Crystal record: Y2P2SeS (P-1)

Y2P2SeS was modelled from YPSe (P21/m) by replacing 50% of the Se by S in an ordered pattern.

The DFT code relaxed the cell in r2SCAN, with the DFT code's soft PAW datasets, plane waves to 500 eV, Gaussian smearing of 0.02 eV. A copy was also relaxed with PBEsol and the machine-learned potential PET-OMAD-S+D3(BJ).

Computing times, on virtual CPUs of a shared Intel Xeon server
Method | k-points | One run
r2SCAN | 5×5×3 | 3 min on 1 CPU
PBEsol | 5×5×3 | 1.8 min on 1 CPU
r2SCAN+D3(BJ)-ATM | 5×5×3 | 69 s on 4 CPUs
r2SCANh | 3×3×2 | 2.6 min on 1 CPU
HSE06 | 3×3×2 | 1.8 min on 1 CPU
PET-OMAD-S+D3(BJ) | n/a | under 1 s on 1 CPU
One run is the wall time to compute the 12-atom cell from scratch, at fixed geometry with those k-points, plus any analysis of its bands, orbitals and charges, which differs between methods. Semilocal runs correct the energies, forces and stresses of r2SCANh and HSE06 for a coarse k-mesh, and a single run's time leaves them out.

The formation energy's elemental references include orthorhombic P and the S8 molecule.

The crystal is triclinic (P-1). Its primitive cell in extended XYZ format, in Å:
12
Lattice="0.1022 3.7334 3.8491 0.1019 -3.7295 3.8453 8.4818 -0.0017 -3.8589" pbc="T T T"
P 0.093 -0.933 1.217
P 0.184 -0.927 5.048
P 8.502 0.929 -1.213
P 8.593 0.935 2.619
S 5.491 -0.932 2.851
S 3.195 0.934 0.985
Se 5.308 -0.933 -0.997
Se 3.377 0.935 4.833
Y 2.487 -0.932 2.943
Y 2.408 2.803 2.951
Y 6.277 -2.801 0.884
Y 6.199 0.935 0.893

Property | r2SCAN | PBEsol | PET-OMAD-S+D3(BJ)
Formation energy (eV/atom) | −1.715 | −1.578 | −1.675
Volume per atom (Å³) | 20.54 | 19.67 | 18.91
Bulk modulus (GPa) | n/a | 91 | 89
Shear modulus (GPa) | n/a | 61 | 63
Debye temperature from elasticity (K) | n/a | 429 | 432

It has no band gap in r2SCAN. It has none in HSE06 either.

At 0 K, r2SCAN finds no imaginary vibration at the zone centre. Its r2SCAN energy of mixing from YPSe and YPS in the P21/m structure is +12 meV/atom.